Relaxed structures: ScN

One point defect at a time was put into strained ScN: N vacancy; H interstitial. The perfect cell has 32 atoms. Its lattice was held, and the atoms relaxed.

ScN (I4/mmm), under +1.6% of biaxial strain in the (001) plane, relaxed in PBEsol (Quantum ESPRESSO):
{"group": "I4/mmm", "cell": {"a": 3.213, "c": 4.427}, "sites": [["N", "2b", 0, 0, 0.5], ["Sc", "2a", 0, 0, 0]]}

A neutral N vacancy in ScN (I4/mmm), under +1.6% of biaxial strain in the (001) plane, 32-atom cell, relaxed in PBEsol (Quantum ESPRESSO):
{"group": "I4/mmm", "cell": {"a": 9.088, "c": 8.855}, "sites": [["N", "2a", 0, 0, 0], ["N", "4c", 0, 0.5, 0], ["N", "8h", 0.2493, 0.2493, 0.5], ["N", "16n", 0, 0.2488, 0.251], ["Sc", "4d", 0, 0.5, 0.25], ["Sc", "4e", 0, 0, 0.2424], ["Sc", "8f", 0.25, 0.25, 0.25], ["Sc", "8i", 0, 0.2497, 0], ["Sc", "8j", 0, 0.2597, 0.5]]}

A neutral H interstitial in ScN (I4/mmm), under +1.6% of biaxial strain in the (001) plane, 32-atom cell, relaxed in PBEsol (Quantum ESPRESSO):
33
Lattice="0 -6.4264 4.4273 -6.4264 0 -4.4273 6.4264 0 -4.4273" pbc="T T T"
N 0.012 -3.172 -6.608
Sc -1.581 -1.565 -6.62
Sc 1.644 -1.564 -6.619
H -0.725 -4.771 -4.955
N -1.622 -4.771 -4.399
N 1.608 -4.771 -4.41
Sc 3.235 -3.16 -4.423
Sc -3.208 -3.145 -4.413
Sc 0.08 -3.045 -4.38
N -4.791 -1.571 -4.407
N 4.851 -1.566 -4.409
N -1.576 -1.55 -4.409
N 1.635 -1.545 -4.407
Sc -6.346 -0.071 -4.38
N -3.185 -6.375 -2.203
N 0.027 -6.384 -2.197
N 3.234 -6.377 -2.205
Sc -4.817 -4.771 -2.184
Sc -1.581 -4.771 -2.174
Sc 1.618 -4.771 -2.207
N -3.185 -3.167 -2.203
N 0.027 -3.158 -2.197
N 3.234 -3.166 -2.205
Sc -1.581 -1.55 -2.193
Sc 1.644 -1.552 -2.192
Sc -3.191 -6.382 0.004
Sc 0.027 -6.361 0.017
Sc 3.218 -6.398 0.014
N -1.592 -4.771 0.004
N 1.636 -4.771 0.017
Sc 0.027 -3.181 0.017
Sc -1.642 -4.771 2.135
N 0.012 -6.37 2.246
